Relaxed structures: NaAu3ZrTe4

In NaAu3ZrTe4, every Zr atom was replaced by Ti, Sn or Hf. Each began in the structure of NaAu3ZrTe4, and the atoms and the lattice relaxed within its symmetry.

NaAu3ZrTe4 (P-43m), relaxed in MS1 (VASP):
{"group": "P-43m", "cell": {"a": 6.485}, "sites": [["Au", "3c", 0, 0.5, 0.5], ["Na", "1a", 0, 0, 0], ["Te", "4e", 0.2581, 0.2581, 0.2581], ["Zr", "1b", 0.5, 0.5, 0.5]]}

NaAu3TiTe4 (P-43m), relaxed in MS1 (VASP):
{"group": "P-43m", "cell": {"a": 6.422}, "sites": [["Au", "3c", 0, 0.5, 0.5], ["Na", "1a", 0, 0, 0], ["Te", "4e", 0.2637, 0.2637, 0.2637], ["Ti", "1b", 0.5, 0.5, 0.5]]}

NaAu3SnTe4 (P-43m), unstable to distortion according to a learned potential, relaxed in PBEsol (Quantum ESPRESSO):
{"group": "P-43m", "cell": {"a": 6.562}, "sites": [["Au", "3c", 0, 0.5, 0.5], ["Na", "1a", 0, 0, 0], ["Sn", "1b", 0.5, 0.5, 0.5], ["Te", "4e", 0.2537, 0.2537, 0.2537]]}

NaAu3SnTe4 (P-43m), unstable to distortion according to a learned potential, relaxed in MS1 (VASP):
{"group": "P-43m", "cell": {"a": 6.56}, "sites": [["Au", "3c", 0, 0.5, 0.5], ["Na", "1a", 0, 0, 0], ["Sn", "1b", 0.5, 0.5, 0.5], ["Te", "4e", 0.2551, 0.2551, 0.2551]]}

NaAu3HfTe4 (P-43m), relaxed in MS1 (VASP):
{"group": "P-43m", "cell": {"a": 6.472}, "sites": [["Au", "3c", 0, 0.5, 0.5], ["Hf", "1b", 0.5, 0.5, 0.5], ["Na", "1a", 0, 0, 0], ["Te", "4e", 0.2592, 0.2592, 0.2592]]}
